Crystal record: Li2Ga2AlGe (P1)

The starting structure is that of LiGaGe (P6_3mc), with 1/2 of the Ge replaced by Al in one ordered arrangement.

We optimised the atoms and lattice with plane-wave PBEsol in GPAW. For comparison we relaxed it with the machine-learned potential PET-OMat-S.

Computing times, on virtual CPUs of a shared server
Method | k-points | One run
PBEsol (GPAW) | 8×5×5 | 2.3 min on 4 CPUs
r2SCAN+rVV10 (VASP) | 8×5×5 | not given
PET-OMat-S | n/a | under 1 s on 1 CPU
One run is the wall time to compute the 12-atom cell from scratch, at fixed geometry with those k-points, plus any analysis of its bands, orbitals and charges, which differs between methods.

The relaxed crystal lies within 0.1 Å of the higher symmetry Cm. In a test of crystals so near a higher symmetry, about one in twenty had stopped over 1 meV per atom short of its minimum. The density of states is a broadened average over interpolated bands, and can be 20% or more from the value at the Fermi level itself.

data_Li2Ga2AlGe
_symmetry_space_group_name_H-M 'P1'
_symmetry_Int_Tables_number 1
_cell_length_a 4.217
_cell_length_b 7.409
_cell_length_c 7.912
_cell_angle_alpha 116.75
_cell_angle_beta 105.33
_cell_angle_gamma 90.12
loop_
_atom_site_label
_atom_site_fract_x
_atom_site_fract_y
_atom_site_fract_z
Li1 0.3703 0.3642 0.7431
Li2 0.1258 0.1248 0.2481
Li3 0.873 0.8738 0.7476
Li4 0.6229 0.628 0.2451
Al1 0.2281 0.56 0.4564
Al2 0.976 0.641 0.9519
Ga1 0.779 0.4414 0.5595
Ga2 0.0291 0.3591 0.0586
Ga3 0.2763 0.9431 0.5525
Ga4 0.528 0.8668 0.0543
Ge1 0.7211 0.0586 0.4408
Ge2 0.4704 0.1392 0.9421

At 0 K, PET-OMat-S finds no imaginary vibration in a supercell of 24 atoms.

Property | Method and value
Formation energy (eV/atom) | PBEsol gives −0.197, PET-OMat-S gives −0.200
Volume per atom (Å³) | PBEsol gives 17.57, PET-OMat-S gives 17.85
Bulk modulus (GPa) | PET-OMat-S gives 48
Density of states within 0.4 eV of E_F (states/eV per atom) | PBEsol gives 0.26

It has no band gap in PBEsol.